Relaxed structures: Hf4ZrSe6Te4

In Hf4ZrSe6Te4, one Te atom in 12 (site 2 of 4) was replaced by As or Sb. All runs used one cell of 45 atoms, in which the atoms and the lattice relaxed.

Hf4ZrSe6Te4 (P3m1), relaxed in r2SCAN+D3(BJ):
{"group": "P3m1", "cell": {"a": 3.841, "c": 32.283}, "sites": [["Hf", "1a", 0, 0, 0.0027], ["Hf", "1a", 0, 0, 0.205], ["Hf", "1a", 0, 0, 0.4072], ["Hf", "1a", 0, 0, 0.7986], ["Se", "1b", "1/3", "2/3", 0.5476], ["Se", "1b", "1/3", "2/3", 0.7515], ["Se", "1c", "2/3", "1/3", 0.0484], ["Se", "1c", "2/3", "1/3", 0.2506], ["Se", "1c", "2/3", "1/3", 0.4528], ["Se", "1c", "2/3", "1/3", 0.8457], ["Te", "1b", "1/3", "2/3", 0.1481], ["Te", "1b", "1/3", "2/3", 0.3503], ["Te", "1b", "1/3", "2/3", 0.9459], ["Te", "1c", "2/3", "1/3", 0.6519], ["Zr", "1a", 0, 0, 0.5938]]}

Hf4ZrSe6Te4 (P3m1), relaxed in rVV10:
{"group": "P3m1", "cell": {"a": 3.877, "c": 32.298}, "sites": [["Hf", "1a", 0, 0, 0.0026], ["Hf", "1a", 0, 0, 0.205], ["Hf", "1a", 0, 0, 0.4074], ["Hf", "1a", 0, 0, 0.7986], ["Se", "1b", "1/3", "2/3", 0.5468], ["Se", "1b", "1/3", "2/3", 0.7505], ["Se", "1c", "2/3", "1/3", 0.0493], ["Se", "1c", "2/3", "1/3", 0.2516], ["Se", "1c", "2/3", "1/3", 0.4538], ["Se", "1c", "2/3", "1/3", 0.8468], ["Te", "1b", "1/3", "2/3", 0.1469], ["Te", "1b", "1/3", "2/3", 0.3492], ["Te", "1b", "1/3", "2/3", 0.9445], ["Te", "1c", "2/3", "1/3", 0.6531], ["Zr", "1a", 0, 0, 0.5939]]}

As substituting for Te (site 2 of 4) in Hf4ZrSe6Te4 (P3m1), 1 in 12, relaxed in r2SCAN+D3(BJ):
{"group": "P31m", "cell": {"a": 6.625, "c": 32.255}, "sites": [["As", "1a", 0, 0, 0.6442], ["Hf", "3c", 0, 0.3189, 0.5945], ["Hf", "3c", 0, 0.3333, 0.2017], ["Hf", "3c", 0, 0.3333, 0.9968], ["Hf", "3c", 0, 0.3335, 0.7935], ["Se", "1a", 0, 0, 0.2489], ["Se", "1a", 0, 0, 0.4536], ["Se", "2b", "1/3", "2/3", 0.2489], ["Se", "2b", "1/3", "2/3", 0.4535], ["Se", "3c", 0, 0.6578, 0.548], ["Se", "3c", 0, 0.6667, 0.1543], ["Se", "3c", 0, "2/3", 0.951], ["Se", "3c", 0, 0.6674, 0.7479], ["Te", "1a", 0, 0, 0.054], ["Te", "1a", 0, 0, 0.8509], ["Te", "2b", "1/3", "2/3", 0.054], ["Te", "2b", "1/3", "2/3", 0.6514], ["Te", "2b", "1/3", "2/3", 0.8509], ["Te", "3c", 0, 0.6667, 0.3488], ["Zr", "3c", 0, 0.3333, 0.4073]]}

As substituting for Te (site 2 of 4) in Hf4ZrSe6Te4 (P3m1), 1 in 12, relaxed in rVV10:
{"group": "P31m", "cell": {"a": 6.694, "c": 32.269}, "sites": [["As", "1a", 0, 0, 0.6456], ["Hf", "3c", 0, 0.3185, 0.5945], ["Hf", "3c", 0, 0.3333, 0.2016], ["Hf", "3c", 0, 0.3333, 0.9968], ["Hf", "3c", 0, 0.3336, 0.7935], ["Se", "1a", 0, 0, 0.2499], ["Se", "1a", 0, 0, 0.4544], ["Se", "2b", "1/3", "2/3", 0.2499], ["Se", "2b", "1/3", "2/3", 0.4542], ["Se", "3c", 0, 0.6575, 0.547], ["Se", "3c", 0, 0.6667, 0.1532], ["Se", "3c", 0, 0.6667, 0.95], ["Se", "3c", 0, 0.6676, 0.7469], ["Te", "1a", 0, 0, 0.0552], ["Te", "1a", 0, 0, 0.852], ["Te", "2b", "1/3", "2/3", 0.0552], ["Te", "2b", "1/3", "2/3", 0.6524], ["Te", "2b", "1/3", "2/3", 0.852], ["Te", "3c", 0, 0.6666, 0.3477], ["Zr", "3c", 0, 0.3332, 0.4073]]}

Sb substituting for Te (site 2 of 4) in Hf4ZrSe6Te4 (P3m1), 1 in 12, relaxed in r2SCAN+D3(BJ):
{"group": "P31m", "cell": {"a": 6.628, "c": 32.381}, "sites": [["Hf", "3c", 0, 0.3269, 0.5923], ["Hf", "3c", 0, 0.3333, 0.2013], ["Hf", "3c", 0, "1/3", 0.9974], ["Hf", "3c", 0, 0.3335, 0.795], ["Sb", "1a", 0, 0, 0.652], ["Se", "1a", 0, 0, 0.2484], ["Se", "1a", 0, 0, 0.4523], ["Se", "2b", "1/3", "2/3", 0.2484], ["Se", "2b", "1/3", "2/3", 0.4522], ["Se", "3c", 0, 0.6623, 0.5468], ["Se", "3c", 0, 0.6667, 0.1542], ["Se", "3c", 0, "2/3", 0.9517], ["Se", "3c", 0, 0.6673, 0.7495], ["Te", "1a", 0, 0, 0.0543], ["Te", "1a", 0, 0, 0.8521], ["Te", "2b", "1/3", "2/3", 0.0543], ["Te", "2b", "1/3", "2/3", 0.6501], ["Te", "2b", "1/3", "2/3", 0.8521], ["Te", "3c", 0, 0.6667, 0.3479], ["Zr", "3c", 0, 0.3333, 0.4061]]}

Sb substituting for Te (site 2 of 4) in Hf4ZrSe6Te4 (P3m1), 1 in 12, relaxed in rVV10:
{"group": "P31m", "cell": {"a": 6.695, "c": 32.403}, "sites": [["Hf", "3c", 0, 0.3267, 0.5921], ["Hf", "3c", 0, 0.3333, 0.2013], ["Hf", "3c", 0, 0.3333, 0.9975], ["Hf", "3c", 0, 0.3336, 0.7951], ["Sb", "1a", 0, 0, 0.6532], ["Se", "1a", 0, 0, 0.2494], ["Se", "1a", 0, 0, 0.453], ["Se", "2b", "1/3", "2/3", 0.2494], ["Se", "2b", "1/3", "2/3", 0.4529], ["Se", "3c", 0, 0.6619, 0.5457], ["Se", "3c", 0, 0.6667, 0.1532], ["Se", "3c", 0, 0.6667, 0.9508], ["Se", "3c", 0, 0.6674, 0.7486], ["Te", "1a", 0, 0, 0.0555], ["Te", "1a", 0, 0, 0.8533], ["Te", "2b", "1/3", "2/3", 0.0555], ["Te", "2b", "1/3", "2/3", 0.651], ["Te", "2b", "1/3", "2/3", 0.8533], ["Te", "3c", 0, 0.6666, 0.3468], ["Zr", "3c", 0, 0.3333, 0.406]]}
